Relaxed structures: Ti4SnSe10

In Ti4SnSe10, every Sn atom was replaced by Ge, Zr or Pt. Each began in the structure of Ti4SnSe10, and the atoms and the lattice relaxed within its symmetry.

Ti4SnSe10 (P-3m1), relaxed in rev-vdW-DF2 (VASP):
{"group": "P-3m1", "cell": {"a": 3.6, "c": 30.061}, "sites": [["Se", "2d", "1/3", "2/3", 0.1485], ["Se", "2d", "1/3", "2/3", 0.3452], ["Se", "2d", "1/3", "2/3", 0.5562], ["Se", "2d", "1/3", "2/3", 0.7557], ["Se", "2d", "1/3", "2/3", 0.9523], ["Sn", "1b", 0, 0, 0.5], ["Ti", "2c", 0, 0, 0.0982], ["Ti", "2c", 0, 0, 0.2948]]}

Ti4GeSe10 (P-3m1), relaxed in rev-vdW-DF2 (VASP):
{"group": "P-3m1", "cell": {"a": 3.547, "c": 29.904}, "sites": [["Ge", "1b", 0, 0, 0.5], ["Se", "2d", "1/3", "2/3", 0.1508], ["Se", "2d", "1/3", "2/3", 0.3499], ["Se", "2d", "1/3", "2/3", 0.5514], ["Se", "2d", "1/3", "2/3", 0.7529], ["Se", "2d", "1/3", "2/3", 0.9519], ["Ti", "2c", 0, 0, 0.0995], ["Ti", "2c", 0, 0, 0.2986]]}

Ti4ZrSe10 (P-3m1), relaxed in r2SCAN+D3(BJ) (VASP):
{"group": "P-3m1", "cell": {"a": 3.593, "c": 30.23}, "sites": [["Se", "2d", "1/3", "2/3", 0.1485], ["Se", "2d", "1/3", "2/3", 0.3465], ["Se", "2d", "1/3", "2/3", 0.5547], ["Se", "2d", "1/3", "2/3", 0.7527], ["Se", "2d", "1/3", "2/3", 0.9507], ["Ti", "2c", 0, 0, 0.0989], ["Ti", "2c", 0, 0, 0.2968], ["Zr", "1b", 0, 0, 0.5]]}

Ti4ZrSe10 (P-3m1), relaxed in rev-vdW-DF2 (VASP):
{"group": "P-3m1", "cell": {"a": 3.572, "c": 29.99}, "sites": [["Se", "2d", "1/3", "2/3", 0.1498], ["Se", "2d", "1/3", "2/3", 0.3476], ["Se", "2d", "1/3", "2/3", 0.5562], ["Se", "2d", "1/3", "2/3", 0.7542], ["Se", "2d", "1/3", "2/3", 0.952], ["Ti", "2c", 0, 0, 0.0989], ["Ti", "2c", 0, 0, 0.2967], ["Zr", "1b", 0, 0, 0.5]]}

Ti4PtSe10 (P-3m1), relaxed in rev-vdW-DF2 (VASP):
{"group": "P-3m1", "cell": {"a": 3.576, "c": 29.298}, "sites": [["Pt", "1b", 0, 0, 0.5], ["Se", "2d", "1/3", "2/3", 0.1534], ["Se", "2d", "1/3", "2/3", 0.356], ["Se", "2d", "1/3", "2/3", 0.5481], ["Se", "2d", "1/3", "2/3", 0.7482], ["Se", "2d", "1/3", "2/3", 0.9508], ["Ti", "2c", 0, 0, 0.1013], ["Ti", "2c", 0, 0, 0.3039]]}

Ti4GeSe10 (P-3m1), held on the lattice of Ti4SnSe10, relaxed in r2SCAN+D3(BJ) (VASP):
{"group": "P-3m1", "cell": {"a": 3.608, "c": 30.365}, "sites": [["Ge", "1b", 0, 0, 0.5], ["Se", "2d", "1/3", "2/3", 0.1488], ["Se", "2d", "1/3", "2/3", 0.3482], ["Se", "2d", "1/3", "2/3", 0.549], ["Se", "2d", "1/3", "2/3", 0.7505], ["Se", "2d", "1/3", "2/3", 0.9498], ["Ti", "2c", 0, 0, 0.0995], ["Ti", "2c", 0, 0, 0.2989]]}

Ti4GeSe10 (P-3m1), held on the lattice of Ti4SnSe10, relaxed in rev-vdW-DF2 (VASP):
{"group": "P-3m1", "cell": {"a": 3.6, "c": 30.061}, "sites": [["Ge", "1b", 0, 0, 0.5], ["Se", "2d", "1/3", "2/3", 0.15], ["Se", "2d", "1/3", "2/3", 0.3492], ["Se", "2d", "1/3", "2/3", 0.5508], ["Se", "2d", "1/3", "2/3", 0.7519], ["Se", "2d", "1/3", "2/3", 0.951], ["Ti", "2c", 0, 0, 0.0996], ["Ti", "2c", 0, 0, 0.2988]]}
